Computed properties of K2CaPbCl6 (Fm-3m)

K2CaPbCl6 was modelled from Cs2CaPbBr6 (Fm-3m) by replacing Cs by K, then replacing Br by Cl.

How was it computed?
HSE06: hybrid DFT (VASP), gave the structure
r2SCAN: meta-GGA DFT (VASP), relaxed for itself
MACE-MPA-0: machine-learned potential, relaxed for itself

Computing times, on virtual CPUs of a shared Intel Xeon server
Method | k-points | One run
HSE06 (VASP) | 2×2×2 | 7.9 min on 1 CPU
r2SCAN (VASP) | 4×4×4 | 3.5 min on 1 CPU
DSH (VASP) | 2×2×2 | 3.9 min on 2 CPUs
MACE-MPA-0 | n/a | under 1 s on 1 CPU
One run is the wall time to compute the 10-atom cell from scratch, at fixed geometry with those k-points, plus any analysis of its bands, orbitals and charges, which differs between methods. One run of DSH (VASP) leaves out the run for its permittivity. Semilocal runs correct the energies, forces and stresses of HSE06 (VASP) for a coarse k-mesh, and a single run's time leaves them out.

A machine-learned potential finds that this structure, once disturbed, distorts and gains at least 61 meV per atom. Spin-orbit coupling is left out of the properties listed below, though the crystal holds Pb. Optical values are for the mean permittivity over polarisations, from direct transitions, broadened by 0.1 eV or more, and lack excitons, local fields and phonons. They have a k-mesh of their own (6×6×6), which can leave them a few per cent off. For HSE06 they come from its own bands, often on a coarser mesh. The onset of absorption is not the band gap. In tests on known crystals, it was typically 23% too low in PBEsol and 8% too low in r2SCAN, but 9% too high with the hybrid HSE06. The HSE06 k-mesh is coarse, which can put its gap about 0.05 eV off.

Where are the atoms?
The crystal is cubic (Fm-3m). Its primitive cell in extended XYZ format, in Å:
10
Lattice="0 5.5305 5.5305 5.5305 0 5.5305 5.5305 5.5305 0" pbc="T T T"
Ca 0 0 0
Cl 2.696 5.531 5.531
Cl 8.365 5.531 5.531
Cl 5.531 2.696 5.531
Cl 5.531 8.365 5.531
Cl 5.531 5.531 2.696
Cl 5.531 5.531 8.365
K 2.765 2.765 2.765
K 8.296 8.296 8.296
Pb 5.531 5.531 5.531

What does the calculation predict?
Band gap (eV): HSE06 gives 5.19, r2SCAN gives 4.74
Formation energy (eV/atom): HSE06 gives −1.902, r2SCAN gives −2.055, MACE-MPA-0 gives −1.924
Volume per atom (Å³): HSE06 gives 33.83, r2SCAN gives 33.36, MACE-MPA-0 gives 34.33
Onset of strong absorption (10 per μm), in eV: HSE06 gives 5.50, r2SCAN gives 5.01

In HSE06 the gap is indirect; the valence edge is mainly Cl p and Pb s. The hybrid DSH in the program VASP disagrees on the band gap, giving 6.70 eV.

What is known of its stability?
At 0 K, PBEsol in the program VASP finds it unstable, with imaginary vibration at the zone centre (down to 68i cm⁻¹).